Relaxed structures: BaPbO3

In BaPbO3, one O atom in 18 (5-fold site) was replaced by N, P or Se. All runs used one cell of 30 atoms, in which the atoms and the lattice relaxed.

BaPbO3 (Imma), relaxed in r2SCAN:
{"group": "Imma", "cell": {"a": 6.046, "b": 8.536, "c": 6.118}, "sites": [["Ba", "4e", 0, 0.25, 0.5048], ["O", "4e", 0, 0.25, 0.0651], ["O", "8g", 0.25, 0.0362, 0.75], ["Pb", "4a", 0, 0, 0]]}

BaPbO3 (Imma), relaxed in r2SCAN+rVV10:
{"group": "Imma", "cell": {"a": 6.02, "b": 8.498, "c": 6.098}, "sites": [["Ba", "4e", 0, 0.25, 0.9957], ["O", "4e", 0, 0.25, 0.4352], ["O", "8g", 0.25, 0.0359, 0.75], ["Pb", "4b", 0, 0, 0.5]]}

BaPbO3 (Imma), relaxed in HSE06:
{"group": "Imma", "cell": {"a": 6.022, "b": 8.492, "c": 6.079}, "sites": [["Ba", "4e", 0, 0.25, 0.5049], ["O", "4e", 0, 0.25, 0.0644], ["O", "8g", 0.25, 0.0356, 0.75], ["Pb", "4a", 0, 0, 0]]}

BaPbO3 (Imma), relaxed in HISS:
{"group": "Imma", "cell": {"a": 5.975, "b": 8.428, "c": 6.021}, "sites": [["Ba", "4e", 0, 0.25, 0.997], ["O", "4e", 0, 0.25, 0.4436], ["O", "8g", 0.25, 0.0304, 0.75], ["Pb", "4b", 0, 0, 0.5]]}

N substituting for O (5-fold site) in BaPbO3 (Imma), 1 in 18, spin-polarized, relaxed in r2SCAN:
{"group": "Imm2", "cell": {"a": 8.565, "b": 18.228, "c": 6.129}, "sites": [["Ba", "2a", 0, 0, 0.7566], ["Ba", "2b", 0, 0.5, 0.2255], ["Ba", "4d", 0, 0.1669, 0.2473], ["Ba", "4d", 0, 0.3278, 0.7566], ["N", "2b", 0, 0.5, 0.6755], ["O", "2a", 0, 0, 0.3185], ["O", "4d", 0, 0.1695, 0.687], ["O", "4d", 0, 0.3339, 0.3168], ["O", "8e", 0.2097, 0.083, 0.9976], ["O", "8e", 0.2148, 0.4149, 0.9965], ["O", "8e", 0.2154, 0.2483, 0.0068], ["Pb", "4c", 0.246, 0, 0.2491], ["Pb", "8e", 0.2497, 0.3337, 0.2517]]}

N substituting for O (5-fold site) in BaPbO3 (Imma), 1 in 18, spin-polarized, relaxed in PBEsol:
{"group": "Imm2", "cell": {"a": 8.532, "b": 18.17, "c": 6.124}, "sites": [["Ba", "2a", 0, 0, 0.7583], ["Ba", "2b", 0, 0.5, 0.2217], ["Ba", "4d", 0, 0.1662, 0.2456], ["Ba", "4d", 0, 0.3272, 0.7592], ["N", "2b", 0, 0.5, 0.6655], ["O", "2a", 0, 0, 0.3263], ["O", "4d", 0, 0.1704, 0.6787], ["O", "4d", 0, 0.3341, 0.3268], ["O", "8e", 0.2035, 0.0826, 0.9962], ["O", "8e", 0.2086, 0.4144, 0.9949], ["O", "8e", 0.2091, 0.2476, 0.0096], ["Pb", "4c", 0.2469, 0, 0.2487], ["Pb", "8e", 0.2494, 0.3336, 0.252]]}

N substituting for O (5-fold site) in BaPbO3 (Imma), 1 in 18, spin-polarized, relaxed in r2SCAN+rVV10:
{"group": "Imm2", "cell": {"a": 8.525, "b": 18.149, "c": 6.11}, "sites": [["Ba", "2a", 0, 0, 0.7745], ["Ba", "2b", 0, 0.5, 0.244], ["Ba", "4d", 0, 0.1719, 0.2438], ["Ba", "4d", 0, 0.3331, 0.752], ["N", "2a", 0, 0, 0.325], ["O", "2b", 0, 0.5, 0.6818], ["O", "4d", 0, 0.1661, 0.6832], ["O", "4d", 0, 0.3304, 0.3124], ["O", "8e", 0.2101, 0.417, 0.0023], ["O", "8e", 0.2152, 0.0852, 0.0039], ["O", "8e", 0.2157, 0.2516, 0.9931], ["Pb", "4c", 0.2462, 0.5, 0.7509], ["Pb", "8e", 0.2497, 0.1663, 0.7482]]}

N substituting for O (5-fold site) in BaPbO3 (Imma), 1 in 18, spin-polarized, relaxed in HSE06:
{"group": "Imm2", "cell": {"a": 8.52, "b": 18.161, "c": 6.091}, "sites": [["Ba", "2a", 0, 0, 0.7765], ["Ba", "2b", 0, 0.5, 0.2431], ["Ba", "4d", 0, 0.1725, 0.243], ["Ba", "4d", 0, 0.3331, 0.7526], ["N", "2a", 0, 0, 0.3258], ["O", "2b", 0, 0.5, 0.6824], ["O", "4d", 0, 0.166, 0.6837], ["O", "4d", 0, 0.3299, 0.3119], ["O", "8e", 0.2097, 0.4169, 0.0022], ["O", "8e", 0.2157, 0.0851, 0.0033], ["O", "8e", 0.216, 0.2515, 0.9932], ["Pb", "4c", 0.2463, 0.5, 0.7513], ["Pb", "8e", 0.2497, 0.1662, 0.748]]}

N substituting for O (5-fold site) in BaPbO3 (Imma), 1 in 18, spin-polarized, relaxed in HISS:
{"group": "Imm2", "cell": {"a": 8.449, "b": 18.006, "c": 6.035}, "sites": [["Ba", "2a", 0, 0, 0.7719], ["Ba", "2b", 0, 0.5, 0.2457], ["Ba", "4d", 0, 0.1715, 0.2449], ["Ba", "4d", 0, 0.3329, 0.7511], ["N", "2a", 0, 0, 0.3159], ["O", "2b", 0, 0.5, 0.69], ["O", "4d", 0, 0.1661, 0.6917], ["O", "4d", 0, 0.3302, 0.3053], ["O", "8e", 0.2143, 0.4165, 0.0014], ["O", "8e", 0.2207, 0.2509, 0.9953], ["O", "8e", 0.2212, 0.0847, 0.0018], ["Pb", "4c", 0.2467, 0.5, 0.7514], ["Pb", "8e", 0.25, 0.3337, 0.2483]]}

P substituting for O (5-fold site) in BaPbO3 (Imma), 1 in 18, spin-polarized, relaxed in r2SCAN:
{"group": "Imm2", "cell": {"a": 8.783, "b": 18.272, "c": 6.2}, "sites": [["Ba", "2a", 0, 0, 0.836], ["Ba", "2b", 0, 0.5, 0.2352], ["Ba", "4d", 0, 0.1791, 0.2407], ["Ba", "4d", 0, 0.3282, 0.7474], ["O", "2b", 0, 0.5, 0.6584], ["O", "4d", 0, 0.1656, 0.6872], ["O", "4d", 0, 0.3272, 0.3094], ["O", "8e", 0.1938, 0.4159, 0.9984], ["O", "8e", 0.2197, 0.0868, 0.0038], ["O", "8e", 0.2198, 0.2523, 0.9892], ["P", "2a", 0, 0, 0.3648], ["Pb", "4c", 0.2272, 0.5, 0.748], ["Pb", "8e", 0.249, 0.3349, 0.2436]]}

P substituting for O (5-fold site) in BaPbO3 (Imma), 1 in 18, spin-polarized, relaxed in PBEsol:
{"group": "Imm2", "cell": {"a": 8.756, "b": 18.202, "c": 6.185}, "sites": [["Ba", "2a", 0, 0, 0.8377], ["Ba", "2b", 0, 0.5, 0.2311], ["Ba", "4d", 0, 0.179, 0.2397], ["Ba", "4d", 0, 0.3282, 0.7499], ["O", "2b", 0, 0.5, 0.6485], ["O", "4d", 0, 0.1663, 0.678], ["O", "4d", 0, 0.3267, 0.3177], ["O", "8e", 0.1898, 0.4161, 0.999], ["O", "8e", 0.2129, 0.0874, 0.0063], ["O", "8e", 0.2135, 0.2526, 0.9883], ["P", "2a", 0, 0, 0.3676], ["Pb", "4c", 0.227, 0.5, 0.747], ["Pb", "8e", 0.2492, 0.3348, 0.244]]}

P substituting for O (5-fold site) in BaPbO3 (Imma), 1 in 18, spin-polarized, relaxed in r2SCAN+rVV10:
{"group": "Imm2", "cell": {"a": 8.741, "b": 18.183, "c": 6.181}, "sites": [["Ba", "2a", 0, 0, 0.8368], ["Ba", "2b", 0, 0.5, 0.2361], ["Ba", "4d", 0, 0.1787, 0.2406], ["Ba", "4d", 0, 0.3284, 0.7463], ["O", "2b", 0, 0.5, 0.6584], ["O", "4d", 0, 0.1651, 0.6873], ["O", "4d", 0, 0.3274, 0.3089], ["O", "8e", 0.1938, 0.4159, 0.9985], ["O", "8e", 0.2202, 0.2523, 0.9884], ["O", "8e", 0.2203, 0.087, 0.0046], ["P", "2a", 0, 0, 0.3667], ["Pb", "4c", 0.2275, 0.5, 0.7482], ["Pb", "8e", 0.249, 0.3349, 0.2433]]}

P substituting for O (5-fold site) in BaPbO3 (Imma), 1 in 18, spin-polarized, relaxed in HSE06:
{"group": "Imm2", "cell": {"a": 8.742, "b": 18.2, "c": 6.164}, "sites": [["Ba", "2a", 0, 0, 0.8384], ["Ba", "2b", 0, 0.5, 0.2337], ["Ba", "4d", 0, 0.1793, 0.241], ["Ba", "4d", 0, 0.3276, 0.7478], ["O", "2b", 0, 0.5, 0.6586], ["O", "4d", 0, 0.166, 0.6884], ["O", "4d", 0, 0.327, 0.3086], ["O", "8e", 0.1947, 0.4157, 0.9974], ["O", "8e", 0.2205, 0.2518, 0.9915], ["O", "8e", 0.2205, 0.0865, 0.0015], ["P", "2a", 0, 0, 0.3671], ["Pb", "4c", 0.2271, 0.5, 0.7476], ["Pb", "8e", 0.2488, 0.3349, 0.2434]]}

P substituting for O (5-fold site) in BaPbO3 (Imma), 1 in 18, spin-polarized, relaxed in HISS:
{"group": "Imm2", "cell": {"a": 8.667, "b": 18.052, "c": 6.118}, "sites": [["Ba", "2a", 0, 0, 0.7627], ["Ba", "2b", 0, 0.5, 0.1611], ["Ba", "4d", 0, 0.172, 0.2547], ["Ba", "4d", 0, 0.3211, 0.7588], ["O", "2a", 0, 0, 0.3331], ["O", "4d", 0, 0.1731, 0.6984], ["O", "4d", 0, 0.3349, 0.3046], ["O", "8e", 0.1974, 0.0846, 0.0027], ["O", "8e", 0.2252, 0.2484, 0.0088], ["O", "8e", 0.226, 0.4137, 0.0001], ["P", "2b", 0, 0.5, 0.6321], ["Pb", "4c", 0.2279, 0, 0.2515], ["Pb", "8e", 0.2485, 0.1652, 0.7571]]}

Se substituting for O (5-fold site) in BaPbO3 (Imma), 1 in 18, relaxed in r2SCAN:
{"group": "Imm2", "cell": {"a": 8.896, "b": 18.166, "c": 6.175}, "sites": [["Ba", "2a", 0, 0, 0.8342], ["Ba", "2b", 0, 0.5, 0.235], ["Ba", "4d", 0, 0.1775, 0.2403], ["Ba", "4d", 0, 0.3265, 0.7479], ["O", "2b", 0, 0.5, 0.6547], ["O", "4d", 0, 0.1663, 0.6966], ["O", "4d", 0, 0.3277, 0.3085], ["O", "8e", 0.1885, 0.4156, 0.9952], ["O", "8e", 0.2214, 0.0853, 0.0024], ["O", "8e", 0.2216, 0.2515, 0.9926], ["Pb", "4c", 0.2229, 0.5, 0.7485], ["Pb", "8e", 0.2478, 0.3353, 0.2439], ["Se", "2a", 0, 0, 0.3562]]}

Se substituting for O (5-fold site) in BaPbO3 (Imma), 1 in 18, relaxed in PBEsol:
{"group": "Imm2", "cell": {"a": 8.867, "b": 18.098, "c": 6.163}, "sites": [["Ba", "2a", 0, 0, 0.77], ["Ba", "2b", 0, 0.5, 0.1635], ["Ba", "4d", 0, 0.1739, 0.2497], ["Ba", "4d", 0, 0.3226, 0.7602], ["O", "2a", 0, 0, 0.3558], ["O", "4d", 0, 0.1726, 0.6834], ["O", "4d", 0, 0.3323, 0.3125], ["O", "8e", 0.1846, 0.0844, 0.005], ["O", "8e", 0.2142, 0.4141, 0.9953], ["O", "8e", 0.2152, 0.2485, 0.0071], ["Pb", "4c", 0.2225, 0, 0.2528], ["Pb", "8e", 0.248, 0.1648, 0.7558], ["Se", "2b", 0, 0.5, 0.6405]]}

Se substituting for O (5-fold site) in BaPbO3 (Imma), 1 in 18, relaxed in r2SCAN+rVV10:
{"group": "Imm2", "cell": {"a": 8.852, "b": 18.082, "c": 6.155}, "sites": [["Ba", "2a", 0, 0, 0.835], ["Ba", "2b", 0, 0.5, 0.2356], ["Ba", "4d", 0, 0.1773, 0.2403], ["Ba", "4d", 0, 0.3267, 0.7469], ["O", "2b", 0, 0.5, 0.6547], ["O", "4d", 0, 0.1659, 0.697], ["O", "4d", 0, 0.3279, 0.3079], ["O", "8e", 0.1886, 0.4156, 0.9955], ["O", "8e", 0.2218, 0.0856, 0.0034], ["O", "8e", 0.2223, 0.2517, 0.9913], ["Pb", "4c", 0.2232, 0.5, 0.7486], ["Pb", "8e", 0.2479, 0.3353, 0.2436], ["Se", "2a", 0, 0, 0.3579]]}

Se substituting for O (5-fold site) in BaPbO3 (Imma), 1 in 18, relaxed in HSE06:
{"group": "Imm2", "cell": {"a": 8.857, "b": 18.089, "c": 6.136}, "sites": [["Ba", "2a", 0, 0, 0.7671], ["Ba", "2b", 0, 0.5, 0.1653], ["Ba", "4d", 0, 0.1742, 0.2513], ["Ba", "4d", 0, 0.3225, 0.7587], ["O", "2a", 0, 0, 0.3458], ["O", "4d", 0, 0.1724, 0.6918], ["O", "4d", 0, 0.3333, 0.302], ["O", "8e", 0.1899, 0.0845, 0.0063], ["O", "8e", 0.2221, 0.4151, 0.0005], ["O", "8e", 0.2224, 0.249, 0.0036], ["Pb", "4c", 0.2227, 0, 0.2525], ["Pb", "8e", 0.2475, 0.1647, 0.756], ["Se", "2b", 0, 0.5, 0.6436]]}

Se substituting for O (5-fold site) in BaPbO3 (Imma), 1 in 18, relaxed in HISS:
{"group": "Imm2", "cell": {"a": 8.782, "b": 17.943, "c": 6.085}, "sites": [["Ba", "2a", 0, 0, 0.7633], ["Ba", "2b", 0, 0.5, 0.1654], ["Ba", "4d", 0, 0.1736, 0.2536], ["Ba", "4d", 0, 0.3225, 0.7587], ["O", "2a", 0, 0, 0.3373], ["O", "4d", 0, 0.1721, 0.6988], ["O", "4d", 0, 0.3346, 0.295], ["O", "8e", 0.1932, 0.0847, 0.0058], ["O", "8e", 0.2274, 0.4153, 0.0016], ["O", "8e", 0.2274, 0.2489, 0.0049], ["Pb", "4c", 0.2235, 0, 0.2518], ["Pb", "8e", 0.2475, 0.1648, 0.7563], ["Se", "2b", 0, 0.5, 0.6435]]}
